TaNbAl (I4mm)

This crystal was built from TaNbSn (I4mm) by replacing Sn by Al.

Structure relaxed by r2SCAN in our DFT code. Relaxed separately: PBEsol (our DFT code).

Computing times, on virtual CPUs of a shared Intel Xeon server
Method | k-points | One run
r2SCAN (our DFT code) | 12×12×12 | 77 s on 1 CPU
PBEsol (our DFT code) | 12×12×12 | 49 s on 1 CPU
r2SCAN+SOC (our DFT code) | 12×12×12 | 2.2 min on 1 CPU
HSE06 (our DFT code) | 10×10×10 | 54 s on 4 CPUs
HSE12s (our DFT code) | 10×10×10 | 85 s on 4 CPUs
RPA@r2SCAN (VASP) | n/a | not given
PBEsol+DMFT (w2dynamics) | 16×16×16 | not given
One run is the wall time to compute the 3-atom cell from scratch, at fixed geometry with those k-points, plus any analysis of its bands, orbitals and charges, which differs between methods. The RPA's time for a cell covers about twenty starts of its program, on the primitive cell and several k-meshes, which count as one run. DMFT's k-points and times are for primitive cells, which can have fewer atoms, and one run covers its bands and all the iterations of its loop.

The plasma energy is the unscreened one, from the bands' slopes on the Fermi surface, which was sampled on a fine grid of its own, and not on the k-mesh. It is not the plasmon's energy, which is shifted by transitions between bands. Among metals that have been measured, Drude fits to optical data mostly come within 10% of such values for simple and noble metals. They are up to about 40% lower for transition metals and their compounds, and lower still for strongly correlated ones. The mean over directions is a root mean square. Spin-orbit coupling can matter with Ta: in tests on metals with 5d elements, it lowered the plasma energy by 5% typically and 17% at most. The resistivity is only the part that phonons cause in a perfect, ordered crystal, by the Boltzmann equation with harmonic phonons and no thermal expansion. In tests, half of 74 compounds measured 1.1 to 2 times r2SCAN's value, or 1.2 to 2.1 times PBEsol's, in part from their defects. A quarter measured more, carbides often several times as much, and a few about a third less than was computed. Spin-orbit coupling is left out, and can matter with Ta: in tests with Ta, W, Re, Ir and Pt, leaving it out put the resistivity 4 to 36% low. With a mean free path under about 3 nm a real metal's resistivity begins to saturate. That is left out, and may be why PBEsol puts titanium's and vanadium's about 25% high. Vanadium's is 60% high in r2SCAN, which makes its coupling too strong. The mean over directions is the inverse of the mean conductivity, and is near a polycrystal's value.

The crystal is tetragonal (I4mm). Its primitive cell in fractional coordinates:
a, b, c = 3.429, 3.429, 5.051 Å; α, β, γ = 109.85°, 70.15°, 90°
Nb 0.3419 0.6581 0.3162
Al 0.6744 0.3256 0.6513
Ta 0.0065 0.9935 0.9869

Formation energy (eV/atom): r2SCAN gives −0.173, PBEsol gives −0.133
Volume per atom (Å³): r2SCAN gives 17.37, PBEsol gives 17.03
Resistivity from phonons at 300 K (mean over directions), in μΩ cm: r2SCAN gives 60.9, PBEsol gives 51.4
Drude plasma energy (mean over directions), in eV: r2SCAN gives 3.84, PBEsol gives 4.02

It has no band gap in r2SCAN, and the states at the Fermi level are mainly Nb d and Ta d. It has none in HSE06 or HSE12s either. Dynamical mean-field theory (PBEsol+DMFT in w2dynamics; U = 3 eV and J = 0.48 eV on Nb d) describes the paramagnet at 600 K. Such results depend on U and J. The paramagnet is a Fermi liquid. It has a mass enhancement of 1.1 and no large unscreened d moment.

At 0 K, r2SCAN finds no imaginary vibration in a supercell of 192 atoms. The RPA's numerical error is about 5 meV per atom in a crystal with a clear gap and 15 in one without, or at times three times that, so it doesn't resolve smaller differences. In RPA@r2SCAN (VASP), at the r2SCAN geometry, this crystal's formation energy from the elements is −0.161 eV/atom.